Crystal record: Al2P2SeS5 (Cm)

Al2P2SeS5 was built from AlAsSe3 (C2/m) by replacing As by P, then replacing 83.3% of the Se by S in an ordered pattern.

Method
Our DFT code relaxed the cell in r2SCAN+D3(BJ), with our DFT code's soft PAW datasets, plane waves to 500 eV, Gaussian smearing of 0.02 eV. A copy was also relaxed with the hybrid HSE06+D3(BJ) (our DFT code).

Computing times, on virtual CPUs of a shared Intel Xeon server
Method | k-points | One run
r2SCAN+D3(BJ) (our DFT code) | 8×8×8 | 4 min on 2 CPUs
MN15 (VASP) | 4×4×4 | not given
HSE06+D3(BJ) (our DFT code) | 5×5×5 | 4.2 min on 2 CPUs
One run is the wall time to compute the 10-atom cell from scratch, at fixed geometry with those k-points, plus any analysis of its bands, orbitals and charges, which differs between methods. Semilocal runs correct the energies, forces and stresses of HSE06+D3(BJ) (our DFT code) for a coarse k-mesh, and a single run's time leaves them out.

The formation energy's elemental references include orthorhombic P and the S8 molecule. HSE06+D3(BJ) (our DFT code): In tests on layered crystals, this functional made a layer's own lattice about 1% too small, and put the layers about 3% too close. The HSE06+D3(BJ) k-mesh is coarse, which can put its gap about 0.05 eV off.

Properties
Property | r2SCAN+D3(BJ) | HSE06+D3(BJ)
Band gap (eV) | 0.91 | 1.49
Formation energy (eV/atom) | −0.624 | −0.626
Volume per atom (Å³) | 22.96 | 21.72
Harmonic-mean electron mass (m_e) | n/a | 0.372

In r2SCAN+D3(BJ) the gap is direct; the valence edge is mainly Se p. MN15 typically makes a semiconductor's gap 1.1 eV too wide. The hybrid MN15 in the program VASP disagrees on the band gap, giving 3.46 eV. rVV10 in our DFT code disagrees on the band gap, giving 0.47 eV.

Stability
At 0 K, r2SCAN+D3(BJ) finds no imaginary vibration at the zone centre. Its r2SCAN+D3(BJ) energy of mixing from AlPSe3 and AlPS3 in the C2/m structure is +17 meV/atom.

Structure
data_Al2P2SeS5
_symmetry_space_group_name_H-M 'Cm'
_symmetry_Int_Tables_number 8
_cell_length_a 16.542
_cell_length_b 3.289
_cell_length_c 9.674
_cell_angle_alpha 90
_cell_angle_beta 119.25
_cell_angle_gamma 90
loop_
_atom_site_label
_atom_site_fract_x
_atom_site_fract_y
_atom_site_fract_z
Al1 0.8336 0 0.5817
Al2 0.1613 0 0.4097
P1 0.5537 0 0.7508
P2 0.452 0 0.2534
S1 0.872 0 0.0973
S2 0.1341 0 0.9065
S3 0.7014 0 0.6029
S4 0.2935 0 0.3885
S5 0.5698 0 0.2152
Se1 0.4288 0 0.7941